Crystal record: K2CdSnBr6 (R3)

The starting structure is a calculated one from the Alexandria database (agm004936441).

Method
The geometry is from r2SCAN (VASP, 450 eV cutoff) under symmetry constraints. Single-point runs followed with G0W0@r2SCAN (VASP). Values from PBEsol (GPAW) follow a separate relaxation.

Computing times, on virtual CPUs of a shared Intel Xeon server
Method | k-points | One run
r2SCAN (VASP) | 4×4×4 | not given
r2SCAN (GPAW) | 4×4×4 | 9.5 min on 6 CPUs
PBEsol (GPAW) | 4×4×4 | 3 min on 2 CPUs
r2SCAN+D3(BJ) (GPAW) | 4×4×4 | 7.6 min on 2 CPUs
DD-RSH-CAM (VASP) | 2×2×2 | not given
HSE06 (VASP) | 2×2×2 | not given
G0W0@r2SCAN (VASP) | 2×2×2 | not given
evGW0@r2SCAN (VASP) | 2×2×2 | not given
One run is the wall time to compute the 10-atom cell from scratch, at fixed geometry with those k-points, plus any analysis of its bands, orbitals and charges, which differs between methods. One run of DD-RSH-CAM (VASP) leaves out the run for its permittivity. Semilocal runs correct the energies, forces and stresses of HSE06 (VASP) for a coarse k-mesh, and a single run's time leaves them out.

The G0W0@r2SCAN gap is rough, as its basis and k-mesh aren't fully converged. The formation energy's elemental references include the Br2 molecule.

Structure
The crystal is trigonal (R3). Its primitive cell in fractional coordinates:
a, b, c = 7.906, 7.906, 7.906 Å; α, β, γ = 59.49°, 59.49°, 59.49°
K 0.0016 0.0016 0.0016
K 0.5031 0.5031 0.5031
Br 0.9511 0.1342 0.5362
Br 0.1342 0.5362 0.9511
Br 0.5362 0.9511 0.1342
Br 0.436 0.0551 0.6188
Br 0.0551 0.6188 0.436
Br 0.6188 0.436 0.0551
Cd 0.2821 0.2821 0.2821
Sn 0.7814 0.7814 0.7814

Properties
Property | r2SCAN | G0W0@r2SCAN | PBEsol
Band gap (eV) | 2.08 | 3.25 | 1.60
Formation energy (eV/atom) | −1.457 | n/a | −1.316
Volume per atom (Å³) | 34.53 | n/a | 33.47
Bulk modulus (GPa) | 24 | n/a | 24
Harmonic-mean electron mass (m_e) | 0.397 | n/a | 0.386

In r2SCAN the gap is indirect; the valence edge is mainly Br p and Sn s; the conduction edge is mainly Cd s and Sn p. The self-consistent evGW0@r2SCAN in the program VASP gives a band gap of 3.38 eV.

Stability
At 0 K, PBEsol finds no imaginary vibration at the zone centre.